Relaxed structures: BaAl2O4

In BaAl2O4, one Al atom in 12 was replaced by Zn or Cd. All runs used one cell of 42 atoms, in which the atoms and the lattice relaxed.

Zn substituting for Al in BaAl2O4 (P6322), 1 in 12, spin-polarized, relaxed in r2SCAN:
{"group": "P3", "cell": {"a": 9.029, "c": 8.939}, "sites": [["Al", "1a", 0, 0, 0.544], ["Al", "1b", "1/3", "2/3", 0.555], ["Al", "1b", "1/3", "2/3", 0.9442], ["Al", "1c", "2/3", "1/3", 0.5579], ["Al", "1c", "2/3", "1/3", 0.947], ["Al", "3d", 0.0008, 0.6637, 0.4456], ["Al", "3d", 0.0011, 0.6606, 0.0557], ["Ba", "3d", 0.3276, 0.0008, 0.7521], ["Ba", "3d", 0.3323, 0.0004, 0.2511], ["O", "1a", 0, 0, 0.7388], ["O", "1b", "1/3", "2/3", 0.7498], ["O", "1c", "2/3", "1/3", 0.7526], ["O", "3d", 0.0006, 0.6565, 0.2505], ["O", "3d", 0.1118, 0.8764, 0.0023], ["O", "3d", 0.1179, 0.5635, 0.9986], ["O", "3d", 0.2149, 0.1192, 0.4908], ["O", "3d", 0.2155, 0.7642, 0.5007], ["O", "3d", 0.4515, 0.2378, 0.0012], ["O", "3d", 0.549, 0.431, 0.5045], ["Zn", "1a", 0, 0, 0.9516]]}

Zn substituting for Al in BaAl2O4 (P6322), 1 in 12, spin-polarized, relaxed in PBEsol:
{"group": "P3", "cell": {"a": 8.998, "c": 8.909}, "sites": [["Al", "1a", 0, 0, 0.5543], ["Al", "1a", 0, 0, 0.945], ["Al", "1b", "1/3", "2/3", 0.5575], ["Al", "1b", "1/3", "2/3", 0.9481], ["Al", "1c", "2/3", "1/3", 0.5434], ["Al", "3d", 0.003, 0.6706, 0.4463], ["Al", "3d", 0.0053, 0.6733, 0.0545], ["Ba", "3d", 0.3343, 0.0009, 0.2504], ["Ba", "3d", 0.3404, 0.0064, 0.753], ["O", "1a", 0, 0, 0.7499], ["O", "1b", "1/3", "2/3", 0.753], ["O", "1c", "2/3", "1/3", 0.7393], ["O", "3d", 0.0101, 0.6782, 0.2504], ["O", "3d", 0.1069, 0.8894, 0.9982], ["O", "3d", 0.1162, 0.5671, 0.0019], ["O", "3d", 0.2173, 0.1158, 0.5008], ["O", "3d", 0.2177, 0.7683, 0.5045], ["O", "3d", 0.4296, 0.2178, 0.0014], ["O", "3d", 0.5493, 0.4328, 0.4906], ["Zn", "1c", "2/3", "1/3", 0.9532]]}

Cd substituting for Al in BaAl2O4 (P6322), 1 in 12, spin-polarized, relaxed in r2SCAN:
{"group": "P3", "cell": {"a": 9.09, "c": 8.974}, "sites": [["Al", "1a", 0, 0, 0.5542], ["Al", "1a", 0, 0, 0.9419], ["Al", "1b", "1/3", "2/3", 0.537], ["Al", "1c", "2/3", "1/3", 0.5614], ["Al", "1c", "2/3", "1/3", 0.9481], ["Al", "3d", 0.3303, 0.015, 0.0575], ["Al", "3d", 0.3323, 0.0051, 0.445], ["Ba", "3d", 0.0011, 0.6665, 0.2531], ["Ba", "3d", 0.0054, 0.6662, 0.75], ["Cd", "1b", "1/3", "2/3", 0.967], ["O", "1a", 0, 0, 0.7482], ["O", "1b", "1/3", "2/3", 0.7304], ["O", "1c", "2/3", "1/3", 0.7549], ["O", "3d", 0.0961, 0.2145, 0.5003], ["O", "3d", 0.1201, 0.5456, 0.4815], ["O", "3d", 0.1987, 0.4061, 0.0065], ["O", "3d", 0.2147, 0.1097, 0.9958], ["O", "3d", 0.3332, 0.0234, 0.2512], ["O", "3d", 0.452, 0.2143, 0.5096], ["O", "3d", 0.5435, 0.1188, 0.0018]]}

Cd substituting for Al in BaAl2O4 (P6322), 1 in 12, spin-polarized, relaxed in PBEsol:
{"group": "P3", "cell": {"a": 9.056, "c": 8.944}, "sites": [["Al", "1a", 0, 0, 0.5358], ["Al", "1b", "1/3", "2/3", 0.553], ["Al", "1b", "1/3", "2/3", 0.9419], ["Al", "1c", "2/3", "1/3", 0.5616], ["Al", "1c", "2/3", "1/3", 0.95], ["Al", "3d", 0.0013, 0.6614, 0.4457], ["Al", "3d", 0.0029, 0.6525, 0.0565], ["Ba", "3d", 0.001, 0.3333, 0.2525], ["Ba", "3d", 0.3279, 0.0001, 0.7509], ["Cd", "1a", 0, 0, 0.9678], ["O", "1a", 0, 0, 0.7306], ["O", "1b", "1/3", "2/3", 0.7477], ["O", "1c", "2/3", "1/3", 0.756], ["O", "3d", 0.0023, 0.6418, 0.2512], ["O", "3d", 0.1164, 0.5542, 0.9939], ["O", "3d", 0.1288, 0.8677, 0.0062], ["O", "3d", 0.2151, 0.1193, 0.4804], ["O", "3d", 0.2172, 0.7672, 0.5005], ["O", "3d", 0.4501, 0.2373, 0.0032], ["O", "3d", 0.5494, 0.4328, 0.5107]]}
